Relaxed structures from a DFT study of interstitial H in BaTiO3 (P4mm)

They can include metastable forms and reference structures, such as a clean host or a free molecule. Learned potentials proposed many of the starting structures, and made any amorphous part.

A periodic cell (Ba12HO36Ti12, charge +1), relaxed in r2SCAN:
61
Lattice="-3.972 -7.944 -4.1134 3.972 -7.944 4.1134 -7.944 3.972 4.1134" pbc="T T T"
Ti -5.969 -5.977 -2.174
O -1.965 -11.927 -2
O -3.936 -9.923 -2.01
O -5.936 -7.944 -2.004
O -1.982 -7.941 -1.995
O -7.934 -5.973 -2.023
O -3.943 -5.962 -2.01
O -1.969 -3.958 -1.998
Ba -7.904 -3.974 -0.149
Ba -3.978 -7.939 -0.007
Ba -3.986 -3.962 -0.007
O -1.969 -13.906 0.103
O -5.955 -9.924 0.111
O -1.978 -9.931 0.108
Ba 0.035 -7.94 0.105
O -9.921 -5.979 0.112
O -5.96 -5.947 0.106
O -1.984 -5.949 0.118
O -5.969 -1.996 0.118
O -1.972 -1.986 0.113
Ti -1.995 -9.933 1.945
Ti -5.98 -5.941 1.944
Ti -9.966 -1.838 1.949
Ti -5.974 -9.92 1.953
Ti -9.958 -6.099 1.952
Ti -2.005 -5.953 1.957
Ti -5.986 -2.007 1.956
Ti -2.005 -1.993 1.954
O -5.955 -11.916 2.115
O -1.97 -11.921 2.101
O -7.941 -9.932 2.109
O -3.967 -9.918 2.095
O 0.016 -9.931 2.114
O -5.977 -7.926 2.107
O -1.972 -7.946 2.11
O 1.996 -7.945 2.126
O -3.966 -5.958 2.105
O 0.019 -5.959 2.117
O -7.964 -5.887 2.106
O -5.945 -3.969 2.121
O -1.968 -3.967 2.118
H -8.963 -3.923 2.073
O -7.974 -2.068 2.111
O -3.962 -1.986 2.097
O -5.984 -0.017 2.116
Ba -0.018 -7.95 4.112
Ba -7.954 -7.922 4.084
Ba -3.962 -7.932 4.064
Ba -3.958 -3.968 4.076
Ba -0.015 -3.981 4.101
Ba -7.953 -0.023 4.091
Ba -3.961 -0.014 4.061
O -5.955 -9.902 4.225
O -1.992 -5.96 4.234
O -5.954 -5.946 4.248
O -5.953 -1.995 4.248
Ti -2.006 -5.975 6.074
Ti -5.948 -5.922 6.088
Ti -5.952 -2.021 6.09
O -3.972 -5.954 6.229
Ba -3.961 -3.973 8.21

A periodic cell (Ba12HO36Ti12, charge -1), relaxed in r2SCAN:
61
Lattice="-3.972 -7.944 -4.1134 3.972 -7.944 4.1134 -7.944 3.972 4.1134" pbc="T T T"
Ti -5.952 -5.94 -2.176
H -3.158 -7.138 -2.111
O -3.937 -9.902 -2.036
O -5.919 -7.925 -2.03
O -4.162 -5.626 -2.01
O -1.985 -3.935 -2.006
Ba -3.983 -7.961 -0.01
O -2.01 -5.987 0.049
Ba -7.959 -3.974 -0.047
Ba -3.99 -3.942 -0.008
O -2.014 -13.895 0.071
O -5.947 -9.934 0.081
O -1.986 -9.95 0.095
O -9.918 -5.992 0.068
O -5.967 -5.962 0.092
O -5.957 -1.981 0.099
O -1.979 -1.977 0.09
Ti -1.989 -9.971 1.941
Ti -5.954 -9.935 1.936
Ti -9.919 -5.959 1.935
Ti -5.996 -5.971 1.939
Ti -2.01 -5.989 1.939
Ti -1.992 -1.981 1.94
Ti -9.953 -2.006 1.989
Ti -6.001 -1.991 1.955
O -5.959 -11.918 2.079
O -2.116 -11.85 2.091
O -7.933 -9.939 2.075
O -3.999 -9.903 2.094
O -0.019 -9.937 2.086
O -5.918 -7.968 2.094
O 1.989 -7.952 2.093
O -1.989 -7.922 2.09
O -7.862 -6.083 2.083
O -3.936 -5.958 2.082
O 0 -5.968 2.058
O -9.592 -4.168 2.11
O -5.943 -3.982 2.091
O -1.964 -3.963 2.071
O 1.994 -4.026 2.091
O -7.901 -1.991 2.098
O -3.935 -1.974 2.089
O -5.952 -0.006 2.083
O -4.022 1.98 2.085
Ba -0.007 -3.978 4.05
Ba -7.936 -7.961 4.062
Ba -3.983 -7.958 4.08
Ba -0.003 -7.946 4.062
Ba -7.91 -3.996 4.106
Ba -3.97 -3.98 4.065
Ba -7.946 -0.005 4.072
Ba -3.97 -0.011 4.058
O -5.99 -9.964 4.243
O -5.946 -5.967 4.201
O -1.988 -5.961 4.191
O -5.944 -1.995 4.189
Ti -5.949 -5.99 6.056
Ti -1.968 -5.97 6.056
Ti -5.965 -1.982 6.054
O -3.977 -5.964 6.196
Ba -3.987 -3.992 8.124

A periodic cell (Ba12HO36Ti12, charge +1), relaxed in r2SCAN:
61
Lattice="-3.972 -7.944 -4.1134 3.972 -7.944 4.1134 -7.944 3.972 4.1134" pbc="T T T"
Ti -6.009 -5.965 -2.148
O -1.96 -11.912 -1.998
O -3.941 -9.934 -2.013
O -5.945 -7.927 -1.985
O -1.967 -7.942 -2.009
O -7.927 -5.947 -1.981
O -3.957 -5.939 -2.009
O -1.968 -3.968 -2.003
Ba -3.955 -7.934 -0.123
Ba -0.029 -11.908 0.002
Ba -7.931 -7.946 -0.008
Ba -0.038 -7.924 -0.006
Ba -3.976 -3.952 -0.038
Ba -0.043 -3.977 0.002
Ba -7.949 -3.935 -0.017
O -1.989 -13.887 0.124
O -5.958 -9.95 0.129
O -1.993 -9.909 0.121
O -9.913 -5.955 0.113
O -2.003 -5.958 0.128
O -5.944 -5.927 0.131
O -5.952 -1.967 0.15
O -1.994 -1.985 0.132
Ti -6.046 -10.082 1.974
Ti -2.053 -9.916 1.961
Ti -9.97 -5.966 1.954
Ti -2.058 -5.987 1.968
Ti -5.995 -5.824 1.968
Ti -9.964 -1.971 1.953
Ti -2.043 -2.017 1.976
Ti -5.979 -1.948 1.991
O -5.931 -11.922 2.137
O -2.006 -11.872 2.12
O -7.906 -9.929 2.12
O 0.017 -9.918 2.11
O -3.989 -9.803 2.122
H -4.976 -8.188 2.092
O -5.917 -7.939 2.138
O -1.959 -7.921 2.133
O 2.002 -7.941 2.122
O -7.891 -5.971 2.112
O -3.967 -5.989 2.133
O 0.03 -5.947 2.11
O -5.938 -3.957 2.131
O -1.988 -3.965 2.127
O -7.916 -1.978 2.124
O -3.958 -1.982 2.13
O -5.94 0.007 2.147
Ba 3.923 -7.954 4.114
Ba -0.003 -7.938 4.105
Ba -3.988 -3.988 4.103
Ba -0.006 -3.975 4.088
O -5.958 -9.927 4.224
Ba -3.932 -7.92 4.232
O -5.957 -5.946 4.242
O -5.949 -1.982 4.235
O -1.976 -5.955 4.261
Ti -2.012 -5.989 6.105
Ti -6.021 -5.933 6.088
Ti -6.025 -1.977 6.083
O -3.934 -5.954 6.247

A periodic cell (Ba12HO36Ti12, charge +1), relaxed in r2SCAN:
61
Lattice="-3.972 -7.944 -4.1134 3.972 -7.944 4.1134 -7.944 3.972 4.1134" pbc="T T T"
Ti -2.091 -9.882 -2.148
O -2.004 -11.922 -1.986
O -3.975 -9.922 -2.006
O -2.018 -7.959 -2.013
O -5.972 -7.897 -2
Ti -6.047 -5.991 -1.963
O -7.932 -5.945 -1.996
O -3.98 -5.943 -2.01
O -1.997 -3.967 -2.011
O -2.024 -13.891 0.046
Ba -0.037 -11.886 0.025
Ba -0.142 -7.974 -0.041
Ba -4.027 -7.95 -0.004
Ba -8.016 -3.966 -0.007
Ba -4.002 -3.966 -0.022
Ba -0.046 -3.98 -0.014
O -5.995 -9.91 0.132
O -2.022 -9.925 0.117
O -9.964 -5.963 0.112
O -2.007 -5.953 0.11
O -5.991 -5.943 0.051
O -5.983 -1.983 0.082
O -2.006 -1.953 0.102
Ti -6.045 -2.027 1.922
Ti -6.064 -9.957 1.99
Ti -2.084 -9.958 1.981
Ti -6.044 -5.984 2.01
Ti -2.054 -5.995 1.955
Ti -2.067 -2.016 1.95
Ti -10.014 -1.933 1.956
O -5.977 -11.885 2.125
O -2.001 -11.893 2.11
O -7.955 -9.903 2.13
O -3.971 -9.907 2.118
O 0.021 -9.907 2.096
O -5.973 -7.894 2.108
O -1.994 -7.915 2.112
O -7.934 -5.951 2.095
O -3.966 -5.939 2.094
O -0.003 -5.934 2.132
O -5.967 -3.949 2.113
O -1.987 -3.937 2.101
O -7.952 -1.99 2.086
O -3.967 -1.973 2.09
O -5.975 0.004 2.132
Ti 1.885 -5.858 2.299
Ba -4.022 -7.937 4.093
Ba -0.059 -7.949 4.115
Ba 3.927 -7.936 4.108
Ba -3.913 -4.016 4.068
Ba -0.075 -3.943 4.144
Ba -4.038 -0.03 4.128
O -5.994 -9.91 4.22
O -5.98 -5.942 4.186
O -5.987 -2.002 4.169
O -2.006 -5.958 4.252
H -5.98 -2.897 4.535
Ti -2.076 -6.001 6.107
Ti -6.037 -5.898 6.051
O -5.968 -3.927 6.111
O -3.975 -5.944 6.219

A periodic cell (Ba26HO78Ti26, charge +1), relaxed in r2SCAN:
131
Lattice="11.9159 3.972 0 0 11.9159 -4.1134 3.972 0 12.3402" pbc="T T T"
Ti 1.963 9.782 -2.165
Ti 5.944 9.943 -2.156
Ti 9.918 9.931 -2.163
Ti 9.907 13.905 -2.158
O 2 7.933 -2.005
O 5.939 7.958 -2.005
O 7.941 9.938 -2.008
O 11.924 9.935 -2.011
O 3.948 9.995 -1.995
O 1.992 11.918 -1.991
O 5.961 11.92 -1.993
O 9.94 11.925 -2.006
H 2.954 11.962 -2.039
O 7.947 13.904 -2.009
O 11.95 13.914 -2.004
Ba 3.989 3.98 -0.041
Ba 7.937 3.97 -0.029
Ba 3.99 7.949 -0.023
Ba 7.939 7.948 -0.031
Ba 11.893 7.96 -0.046
Ba 7.947 11.915 -0.025
Ba 11.897 11.911 -0.024
O 1.987 2.013 0.118
O 5.949 1.978 0.118
O 1.99 5.967 0.115
O 5.959 5.96 0.12
O 9.934 5.956 0.117
O 1.994 9.924 0.115
O 5.963 9.93 0.135
O 9.928 9.931 0.116
Ba 4.035 11.917 0.121
O 9.936 13.904 0.109
Ti 1.985 6.02 1.95
Ti 5.938 1.967 1.957
Ti 1.952 2.144 1.952
Ti 5.947 5.952 1.961
Ti 9.907 5.955 1.954
Ti 1.982 9.943 1.953
Ti 5.971 9.915 1.98
Ti 9.93 9.926 1.958
Ti 9.933 13.9 1.951
O 3.943 1.916 2.118
O 1.998 3.99 2.109
O 5.934 3.961 2.109
O 9.944 3.973 2.112
O 7.949 5.947 2.106
O 3.97 5.965 2.107
O 11.945 5.952 2.11
O 1.988 7.947 2.11
O 5.964 7.938 2.116
O 9.94 7.937 2.107
O 3.978 9.928 2.117
O 7.954 9.925 2.116
O 11.927 9.93 2.104
O 5.965 11.917 2.121
O 9.937 11.915 2.104
O 11.925 13.904 2.104
Ba 3.983 3.973 4.098
Ba 7.942 3.967 4.083
Ba 11.92 3.975 4.097
Ba 3.971 7.947 4.09
Ba 7.948 7.938 4.085
Ba 11.905 7.953 4.096
Ba 3.972 11.919 4.094
Ba 7.947 11.915 4.077
Ba 11.915 11.923 4.088
O 1.991 1.998 4.226
O 5.963 1.986 4.242
O 5.96 5.954 4.226
O 9.936 5.956 4.221
O 5.959 9.926 4.227
O 9.937 9.928 4.219
O 13.902 9.93 4.222
O 9.939 13.908 4.216
O 13.901 13.907 4.228
Ti 5.973 2 6.087
Ti 5.958 5.959 6.066
Ti 9.931 5.953 6.061
Ti 13.896 5.97 6.067
Ti 5.95 9.918 6.066
Ti 9.935 9.923 6.056
Ti 13.897 9.931 6.06
Ti 9.936 13.913 6.052
Ti 13.897 13.908 6.066
O 3.979 1.99 6.228
O 7.955 1.989 6.222
O 5.965 3.977 6.224
O 9.941 3.974 6.213
O 13.91 3.973 6.217
O 3.975 5.956 6.214
O 7.952 5.961 6.215
O 11.922 5.96 6.218
O 5.958 7.944 6.216
O 9.938 7.947 6.214
O 13.901 7.947 6.221
O 3.976 9.934 6.218
O 7.949 9.927 6.208
O 11.916 9.93 6.215
O 5.961 11.921 6.222
O 9.934 11.92 6.207
O 13.902 11.918 6.218
O 11.917 13.908 6.219
Ba 7.979 11.913 8.085
Ba 3.962 3.97 8.19
Ba 7.956 3.972 8.189
Ba 11.92 3.98 8.194
Ba 3.951 7.929 8.18
Ba 7.959 7.935 8.18
Ba 11.912 7.949 8.2
Ba 3.979 11.915 8.198
Ba 11.917 11.918 8.193
O 5.961 1.993 8.341
O 5.961 5.956 8.339
O 9.934 5.962 8.339
O 13.899 5.961 8.342
O 5.963 9.908 8.34
O 9.922 9.94 8.345
O 13.898 9.931 8.339
O 13.907 13.907 8.345
Ti 5.951 1.979 10.176
Ti 5.958 5.904 10.172
Ti 9.929 5.965 10.178
Ti 13.895 5.958 10.18
O 3.977 1.991 10.331
O 7.948 1.994 10.322
O 5.959 3.977 10.331
O 9.934 3.978 10.33
O 13.905 3.978 10.338
O 7.944 5.957 10.332
O 11.914 5.968 10.336
O 13.902 7.952 10.335

A periodic cell (Ba26HO78Ti26, charge +1), relaxed in r2SCAN:
131
Lattice="11.9159 3.972 0 0 11.9159 -4.1134 3.972 0 12.3402" pbc="T T T"
Ti 1.961 9.927 -2.159
Ti 9.893 9.918 -2.157
Ti 5.939 10.069 -2.161
Ti 9.917 13.898 -2.155
O 2.005 7.949 -2
O 5.991 7.946 -1.989
O 4.018 9.909 -2.004
O 7.939 9.898 -1.994
O 11.931 9.942 -2.009
O 2.004 11.908 -2.005
O 5.973 11.93 -2.005
O 9.92 11.924 -2.004
O 7.942 13.915 -2.008
O 11.927 13.901 -2.01
Ba 3.947 3.963 -0.016
Ba 7.955 3.988 -0.022
Ba 3.98 7.949 -0.017
Ba 11.916 7.945 -0.024
Ba 3.966 11.923 -0.024
Ba 7.954 11.925 -0.015
Ba 11.915 11.916 -0.029
O 1.985 1.987 0.119
O 5.96 1.996 0.115
O 1.993 5.964 0.111
O 5.96 5.954 0.113
O 9.93 5.967 0.134
Ba 8.001 7.965 0.122
O 1.996 9.933 0.107
O 5.969 9.944 0.118
O 9.937 9.938 0.131
O 9.933 13.904 0.112
Ti 1.987 9.932 1.947
Ti 1.985 1.984 1.961
Ti 5.955 2.042 1.951
Ti 9.939 5.947 1.978
Ti 1.987 5.96 1.952
Ti 5.95 5.973 1.953
Ti 5.951 9.947 1.959
Ti 9.946 9.948 1.976
Ti 9.931 13.905 1.951
O 3.982 1.989 2.105
O 1.992 3.973 2.105
O 5.959 3.976 2.109
O 9.934 3.975 2.115
O 3.979 5.963 2.105
O 7.947 5.962 2.115
O 11.926 5.955 2.114
O 5.965 7.948 2.105
O 1.998 7.95 2.1
O 9.936 7.95 2.122
O 3.978 9.937 2.104
O 7.952 9.938 2.119
O 11.926 9.936 2.112
O 5.955 11.924 2.109
O 9.938 11.925 2.113
O 11.924 13.911 2.103
Ba 3.969 3.983 4.087
Ba 7.942 3.98 4.088
Ba 11.918 3.972 4.085
Ba 7.942 7.948 4.094
Ba 11.918 7.944 4.077
Ba 3.974 7.958 4.081
Ba 3.962 11.927 4.088
Ba 7.933 11.917 4.078
Ba 11.928 11.921 4.077
O 1.991 1.987 4.219
O 5.957 1.99 4.221
O 5.955 5.967 4.228
O 9.928 5.958 4.229
O 5.955 9.937 4.23
O 9.933 9.938 4.228
O 13.91 9.941 4.216
O 9.931 13.901 4.227
O 13.903 13.914 4.227
Ti 5.95 1.99 6.061
Ti 9.92 5.946 6.068
Ti 5.95 5.967 6.066
Ti 13.903 5.955 6.058
Ti 5.949 9.934 6.068
Ti 9.923 9.918 6.063
Ti 13.906 9.946 6.052
Ti 9.924 13.838 6.06
Ti 13.895 13.916 6.065
O 3.97 1.991 6.213
O 7.946 1.988 6.213
O 5.956 3.978 6.218
O 9.928 3.974 6.217
O 13.906 3.979 6.216
O 3.971 5.97 6.219
O 7.945 5.965 6.217
O 11.917 5.959 6.21
O 9.93 7.95 6.221
O 5.96 7.954 6.226
O 13.902 7.954 6.207
O 3.967 9.95 6.223
O 7.949 9.936 6.218
O 11.919 9.942 6.206
O 5.96 11.926 6.222
O 9.93 11.92 6.219
O 13.904 11.93 6.215
O 11.914 13.905 6.221
Ba 11.941 7.952 8.089
Ba 3.966 3.978 8.193
Ba 7.915 3.954 8.177
Ba 11.922 3.971 8.185
Ba 3.963 7.949 8.196
Ba 7.949 7.944 8.202
Ba 7.923 11.928 8.188
Ba 11.93 11.93 8.185
O 5.952 1.99 8.339
O 9.923 5.933 8.344
O 5.961 5.966 8.344
O 13.89 5.977 8.345
O 5.965 9.931 8.344
O 13.893 9.931 8.343
O 9.941 9.953 8.344
O 13.901 13.914 8.344
Ti 5.941 1.99 10.179
Ti 9.866 5.79 10.179
Ti 5.913 5.963 10.182
Ti 13.876 5.98 10.185
O 3.974 1.999 10.333
O 7.955 1.992 10.333
O 5.966 3.984 10.336
O 9.943 3.955 10.34
O 13.872 4.003 10.337
O 7.978 5.963 10.341
O 11.892 6.066 10.345
H 10.908 7.726 10.311
O 13.911 7.965 10.347
Ba 3.966 0.01 12.308

A periodic cell (Ba12HO36Ti12, charge +1), relaxed in r2SCAN:
61
Lattice="-3.972 -7.944 -4.1134 3.972 -7.944 4.1134 -7.944 3.972 4.1134" pbc="T T T"
Ti -5.972 -5.956 -2.17
O -1.976 -11.93 -1.987
O -3.957 -9.944 -2.015
O -5.948 -7.946 -2.009
O -1.979 -7.948 -2.02
O -7.935 -5.951 -2.011
O -3.963 -5.946 -2.002
O -1.983 -3.961 -1.99
H -1.996 -8.094 -1.067
Ba -4.109 -7.933 0.039
Ba -7.935 -3.965 -0.03
Ba -3.996 -3.963 -0.016
Ba 0.001 -0.002 0.001
O -1.98 -13.905 0.103
O -5.967 -9.945 0.123
O -1.987 -9.826 0.065
O -9.922 -5.976 0.121
O -1.982 -6.025 0.075
O -5.973 -5.936 0.114
O -5.958 -1.989 0.112
O -1.978 -1.982 0.096
Ti -2 -9.911 1.93
Ti -9.941 -6.11 1.945
Ti -1.999 -5.976 1.932
Ti -5.972 -1.978 1.947
Ti -1.996 -2.001 1.937
Ti -5.977 -9.948 1.971
Ti -5.986 -5.947 1.961
Ti -9.942 -1.852 1.971
O -5.957 -11.914 2.134
O -1.98 -11.894 2.071
O -7.94 -9.931 2.126
O -3.964 -9.922 2.096
O 0.015 -9.917 2.09
O -5.96 -7.942 2.116
O -1.978 -7.941 2.124
O 2.007 -7.945 2.113
O -7.945 -5.964 2.113
O -3.961 -5.964 2.089
O 0.019 -5.969 2.096
O -5.958 -3.97 2.125
O -1.973 -3.988 2.077
O -7.943 -1.979 2.113
O -3.96 -1.992 2.092
O -5.949 -0.001 2.116
Ba -7.95 -7.928 4.097
Ba -3.957 -7.931 4.072
Ba -0.01 -7.942 4.098
Ba -7.837 -3.955 4.147
Ba -3.941 -3.976 4.063
Ba -0.022 -3.978 4.098
Ba -7.952 -0.02 4.089
Ba -3.956 -0.018 4.062
O -5.955 -9.926 4.249
O -5.94 -5.955 4.239
O -1.983 -5.952 4.236
O -5.931 -1.982 4.25
Ti -1.991 -5.965 6.075
Ti -5.946 -5.926 6.088
Ti -5.948 -2.024 6.093
O -3.969 -5.96 6.229

A periodic cell (Ba12HO36Ti12, charge +1), relaxed in HSE06:
61
Lattice="-3.972 -7.944 -4.1134 3.972 -7.944 4.1134 -7.944 3.972 4.1134" pbc="T T T"
Ti -5.971 -5.977 -2.192
O -1.968 -11.924 -1.994
O -3.928 -9.926 -2.002
O -5.933 -7.939 -2
O -1.971 -7.94 -1.991
O -7.927 -5.973 -2.019
O -3.935 -5.958 -2.003
O -1.971 -3.96 -1.992
Ba -7.915 -3.975 -0.171
Ba -3.983 -7.939 -0.016
Ba -3.996 -3.958 -0.024
O -1.968 -13.906 0.131
O -5.956 -9.923 0.14
O -1.976 -9.93 0.134
Ba 0.048 -7.942 0.112
O -9.924 -5.993 0.139
O -5.963 -5.945 0.138
O -1.983 -5.948 0.143
O -5.973 -1.996 0.144
O -1.972 -1.986 0.14
Ti -5.979 -9.923 1.935
Ti -1.997 -9.93 1.924
Ti -9.964 -6.11 1.932
Ti -2.011 -5.952 1.935
Ti -5.992 -5.94 1.93
Ti -5.998 -2.012 1.935
Ti -2.011 -1.99 1.933
Ti -9.971 -1.827 1.93
O -5.95 -11.916 2.116
O -1.974 -11.917 2.103
O -7.936 -9.933 2.116
O -3.961 -9.921 2.098
O 0.021 -9.926 2.119
O -5.973 -7.924 2.107
O -1.97 -7.942 2.111
O 1.998 -7.945 2.131
O -3.963 -5.955 2.106
O 0.026 -5.962 2.12
O -7.962 -5.894 2.119
O -5.944 -3.968 2.125
O -1.967 -3.963 2.118
H -8.959 -3.926 2.06
O -7.972 -2.061 2.122
O -3.958 -1.985 2.099
O -5.981 -0.018 2.114
Ba -3.966 -7.93 4.039
Ba -3.966 -0.016 4.044
Ba -7.952 -7.92 4.062
Ba -0.022 -7.95 4.095
Ba -3.958 -3.97 4.059
Ba -0.025 -3.986 4.084
Ba -7.953 -0.025 4.071
O -5.956 -9.89 4.254
O -1.993 -5.963 4.26
O -5.952 -5.945 4.281
O -5.953 -1.999 4.277
Ti -2.013 -5.977 6.053
Ti -5.951 -5.924 6.071
Ti -5.955 -2.022 6.072
O -3.967 -5.958 6.235
Ba -3.95 -3.976 8.191

A periodic cell (Ba12HO36Ti12, net moment 1 μB), relaxed in HSE06:
61
Lattice="-3.972 -7.944 -4.1134 3.972 -7.944 4.1134 -7.944 3.972 4.1134" pbc="T T T"
Ti -6.095 -5.977 -2.2
O -1.984 -11.906 -2.031
O -3.966 -9.935 -2.006
O -5.92 -7.931 -2.009
O -2.071 -7.899 -2.015
H -3.717 -6.936 -2.041
O -7.933 -5.971 -2.022
O -3.96 -6.004 -2.011
O -1.972 -4.005 -2.026
Ba -7.926 -3.983 -0.063
Ba -3.948 -3.99 -0.049
O -2.004 -13.917 0.107
O -5.952 -9.934 0.133
O -1.97 -9.946 0.126
Ba -3.977 -8.012 0.098
O -5.963 -5.964 0.121
O -1.953 -5.953 0.112
O -9.93 -5.95 0.119
O -5.926 -2 0.103
O -1.964 -1.984 0.118
Ti -5.968 -9.963 1.948
Ti -1.979 -9.96 1.933
Ti -9.927 -5.955 1.923
Ti -5.959 -5.96 1.928
Ti -1.973 -5.953 1.915
Ti -5.87 -1.994 1.916
Ti -1.948 -1.979 1.922
Ti -9.737 -1.938 1.908
O -1.947 -11.955 2.096
O -5.956 -11.919 2.093
O 0.029 -9.958 2.093
O -7.954 -9.938 2.106
O -3.926 -9.949 2.093
O -1.956 -7.958 2.083
O 1.984 -7.962 2.068
O -5.958 -7.936 2.096
O -3.94 -5.97 2.079
O 0.02 -5.96 2.088
O -7.969 -5.929 2.098
O -5.931 -3.974 2.094
O -1.965 -3.971 2.087
O -7.921 -2.006 2.082
O -3.934 -1.985 2.09
O -5.945 -0.011 2.086
Ba -7.945 -7.959 4.045
Ba 0.002 -7.96 4.023
Ba -3.934 -7.934 4.024
Ba -3.954 -3.978 4.039
Ba -0.008 -3.972 4.038
Ba -7.943 -3.985 4.066
Ba -7.921 0.01 4.072
Ba -3.964 -0.014 4.077
O -5.908 -9.923 4.211
O -5.952 -5.972 4.213
O -1.976 -5.963 4.213
O -5.944 -1.985 4.222
Ti -5.969 -5.954 6.014
Ti -2.024 -5.987 6.022
Ti -5.962 -1.985 6.026
O -3.986 -5.977 6.192
Ba -3.98 -4.011 8.063

A periodic cell (Ba12HO36Ti12, charge -1), relaxed in HSE06:
61
Lattice="-3.972 -7.944 -4.1134 3.972 -7.944 4.1134 -7.944 3.972 4.1134" pbc="T T T"
Ti -5.945 -5.944 -2.198
H -3.166 -7.142 -2.121
O -3.927 -9.894 -2.028
O -5.911 -7.918 -2.024
O -4.176 -5.601 -2.001
O -1.981 -3.928 -2
Ba -7.97 -3.977 -0.065
Ba -3.988 -7.966 -0.021
Ba -3.995 -3.938 -0.014
O -2.015 -13.891 0.095
O -1.989 -9.951 0.123
O -5.942 -9.932 0.106
O -9.915 -5.991 0.096
O -5.966 -5.964 0.118
O -2.016 -5.994 0.061
O -5.959 -1.98 0.129
O -1.978 -1.974 0.116
Ti -1.996 -9.982 1.92
Ti -5.955 -9.934 1.918
Ti -9.928 -5.951 1.916
Ti -6.004 -5.975 1.918
Ti -2.018 -5.999 1.904
Ti -6.018 -1.988 1.937
Ti -2.004 -1.985 1.918
Ti -9.965 -2.017 1.974
O -5.957 -11.917 2.082
O -2.129 -11.842 2.1
O -7.927 -9.939 2.079
O -4 -9.896 2.103
O -0.021 -9.94 2.095
O -5.909 -7.971 2.099
O 1.988 -7.95 2.099
O -1.989 -7.916 2.093
O -7.848 -6.095 2.091
O -3.925 -5.956 2.087
O 0.002 -5.968 2.054
O -9.567 -4.181 2.121
O -5.943 -3.981 2.098
O -1.959 -3.958 2.067
O 1.998 -4.029 2.097
O -7.891 -1.988 2.105
O -3.922 -1.973 2.095
O -5.954 -0.006 2.089
O -4.024 1.98 2.093
Ba -7.939 -7.97 4.044
Ba -0.005 -7.94 4.045
Ba -3.966 -3.979 4.048
Ba -0.007 -3.984 4.027
Ba -3.976 -0.009 4.037
Ba -3.977 -7.951 4.062
Ba -7.906 -4.002 4.104
Ba -7.941 0 4.062
O -5.945 -5.968 4.228
O -1.986 -5.961 4.22
O -5.942 -1.995 4.214
O -5.989 -9.967 4.275
Ti -5.951 -6 6.035
Ti -1.962 -5.969 6.034
Ti -5.971 -1.978 6.03
O -3.974 -5.962 6.205
Ba -3.99 -3.992 8.097

A periodic cell (Ba12HO36Ti12, charge +1), relaxed in DD-RSH-CAM:
61
Lattice="-3.972 -7.944 -4.1134 3.972 -7.944 4.1134 -7.944 3.972 4.1134" pbc="T T T"
Ti -5.973 -5.979 -2.196
O -1.965 -11.926 -1.99
O -3.921 -9.927 -2.001
O -5.934 -7.94 -2.007
O -1.961 -7.94 -1.989
O -7.923 -5.973 -2.026
O -3.93 -5.957 -2.004
O -1.97 -3.958 -1.989
Ba -7.915 -3.977 -0.18
Ba -3.988 -7.939 -0.022
Ba -4.001 -3.959 -0.03
O -1.966 -13.907 0.137
O -5.959 -9.923 0.15
O -1.977 -9.934 0.143
Ba 0.047 -7.942 0.113
O -9.921 -5.996 0.147
O -5.964 -5.943 0.144
O -1.97 -1.988 0.147
O -1.983 -5.945 0.153
O -5.976 -1.998 0.153
Ti -5.985 -9.92 1.933
Ti -2 -9.933 1.922
Ti -9.965 -6.118 1.931
Ti -2.014 -5.952 1.933
Ti -5.998 -5.941 1.924
Ti -6.005 -2.011 1.932
Ti -2.012 -1.995 1.929
Ti -9.973 -1.819 1.929
O -5.95 -11.915 2.117
O -1.975 -11.918 2.1
O -7.933 -9.931 2.118
O -3.959 -9.922 2.096
O 0.021 -9.925 2.117
O -5.967 -7.923 2.103
O -1.978 -7.943 2.104
O 2 -7.945 2.132
O -3.958 -5.951 2.103
O 0.028 -5.963 2.12
O -7.957 -5.907 2.117
O -5.95 -3.967 2.117
O -1.969 -3.964 2.117
H -8.961 -3.931 2.06
O -7.967 -2.044 2.121
O -3.95 -1.986 2.094
O -5.974 -0.016 2.11
Ba -3.971 -7.93 4.033
Ba -3.966 -0.014 4.04
Ba -0.026 -7.95 4.083
Ba -7.942 -7.919 4.066
Ba -3.967 -3.969 4.059
Ba -0.03 -3.984 4.081
Ba -7.943 -0.023 4.077
O -5.955 -9.888 4.262
O -1.996 -5.962 4.273
O -5.95 -5.943 4.288
O -5.95 -1.998 4.286
Ti -2.021 -5.978 6.055
Ti -5.955 -5.92 6.067
Ti -5.957 -2.025 6.069
O -3.966 -5.958 6.237
Ba -3.947 -3.976 8.193

A periodic cell (Ba12HO36Ti12, charge -1), relaxed in DD-RSH-CAM:
61
Lattice="-3.972 -7.944 -4.1134 3.972 -7.944 4.1134 -7.944 3.972 4.1134" pbc="T T T"
Ti -5.95 -5.939 -2.198
H -3.142 -7.119 -2.121
O -3.921 -9.9 -2.032
O -5.916 -7.912 -2.027
O -4.19 -5.601 -2.006
O -1.983 -3.924 -2
Ba -7.969 -3.974 -0.06
Ba -3.989 -7.965 -0.028
Ba -4.003 -3.939 -0.026
O -2.022 -13.891 0.103
O -1.992 -9.954 0.131
O -5.942 -9.933 0.113
O -9.916 -5.997 0.103
O -5.968 -5.965 0.129
O -2.014 -5.99 0.06
O -5.959 -1.979 0.14
O -1.979 -1.971 0.126
Ti -2 -9.981 1.917
Ti -5.954 -9.934 1.914
Ti -9.926 -5.956 1.914
Ti -6.005 -5.979 1.918
Ti -2.018 -5.996 1.892
Ti -6.021 -1.991 1.937
Ti -2.005 -1.982 1.916
Ti -9.958 -2.011 1.975
O -5.957 -11.917 2.084
O -2.135 -11.833 2.097
O -7.923 -9.941 2.08
O -3.999 -9.895 2.101
O -0.023 -9.935 2.09
O -5.907 -7.974 2.096
O 1.986 -7.95 2.097
O -1.988 -7.907 2.085
O -7.84 -6.101 2.091
O -3.917 -5.956 2.083
O 0.004 -5.967 2.051
O -9.568 -4.196 2.116
O -5.938 -3.985 2.098
O -1.96 -3.953 2.065
O 1.996 -4.035 2.094
O -7.886 -1.989 2.109
O -3.916 -1.974 2.095
O -5.952 -0.008 2.09
O -4.029 1.981 2.094
Ba -7.94 -7.973 4.045
Ba -0.006 -7.945 4.039
Ba -3.967 -3.981 4.049
Ba -0.01 -3.982 4.028
Ba -3.971 -0.01 4.041
Ba -3.979 -7.955 4.058
Ba -7.91 -4.008 4.091
Ba -7.947 0.003 4.057
O -5.943 -5.971 4.239
O -1.986 -5.963 4.23
O -5.941 -1.996 4.223
O -5.987 -9.965 4.285
Ti -5.953 -6.003 6.036
Ti -1.964 -5.969 6.034
Ti -5.97 -1.981 6.029
O -3.975 -5.963 6.205
Ba -3.993 -3.991 8.096
